Relaxed structures: Ni6GeSi

One point defect at a time was put into Ni6GeSi: Si vacancy; Ge-on-Ni antisite (next to 8 Ni and 4 Si). The perfect cell has 32 atoms. Its lattice was held, and the atoms relaxed.

A neutral Ge-on-Ni antisite (next to 8 Ni and 4 Si) in Ni6GeSi (P4/mmm), 32-atom cell, relaxed in PBE (VASP):
{"group": "I4/mmm", "cell": {"a": 7.086, "c": 14.173}, "sites": [["Ge", "2b", 0, 0, 0.5], ["Ge", "8f", 0.25, 0.25, 0.25], ["Ni", "2a", 0, 0, 0], ["Ni", "4c", 0, 0.5, 0], ["Ni", "4d", 0, 0.5, 0.25], ["Ni", "4e", 0, 0, 0.2516], ["Ni", "16n", 0, 0.2497, 0.3821], ["Ni", "16n", 0, 0.2506, 0.1235], ["Si", "8h", 0.2342, 0.2342, 0]]}
